Relaxed structures: Zr2CS

In Zr2CS, one C atom in 8 was replaced by B, N or Si. All runs used one cell of 32 atoms, in which the atoms and the lattice relaxed.

B substituting for C in Zr2CS (P63/mmc), 1 in 8, relaxed in PBEsol (VASP):
{"group": "P-3m1", "cell": {"a": 6.795, "c": 12.128}, "sites": [["B", "1b", 0, 0, 0.5], ["C", "1a", 0, 0, 0], ["C", "3e", 0, 0.5, 0], ["C", "3f", 0, 0.5, 0.5], ["S", "2d", "1/3", "2/3", 0.2479], ["S", "6i", 0.1669, 0.3339, 0.7505], ["Zr", "2d", "1/3", "2/3", 0.6012], ["Zr", "2d", "1/3", "2/3", 0.899], ["Zr", "6i", 0.1666, 0.3331, 0.101], ["Zr", "6i", 0.1689, 0.3378, 0.3969]]}

N substituting for C in Zr2CS (P63/mmc), 1 in 8, relaxed in PBEsol (VASP):
{"group": "P-3m1", "cell": {"a": 6.77, "c": 12.079}, "sites": [["C", "1a", 0, 0, 0], ["C", "3e", 0, 0.5, 0], ["C", "3f", 0, 0.5, 0.5], ["N", "1b", 0, 0, 0.5], ["S", "2d", "1/3", "2/3", 0.2522], ["S", "6i", 0.1664, 0.3327, 0.7495], ["Zr", "2d", "1/3", "2/3", 0.6014], ["Zr", "2d", "1/3", "2/3", 0.8988], ["Zr", "6i", 0.1666, 0.3331, 0.1015], ["Zr", "6i", 0.1666, 0.3332, 0.3999]]}

Si substituting for C in Zr2CS (P63/mmc), 1 in 8, relaxed in PBEsol (VASP):
{"group": "P-3m1", "cell": {"a": 6.863, "c": 12.154}, "sites": [["C", "1a", 0, 0, 0], ["C", "3e", 0, 0.5, 0], ["C", "3f", 0, 0.5, 0.5], ["S", "2d", "1/3", "2/3", 0.242], ["S", "6i", 0.1677, 0.3353, 0.7515], ["Si", "1b", 0, 0, 0.5], ["Zr", "2d", "1/3", "2/3", 0.6019], ["Zr", "2d", "1/3", "2/3", 0.8997], ["Zr", "6i", 0.1659, 0.3318, 0.0998], ["Zr", "6i", 0.1785, 0.357, 0.3927]]}
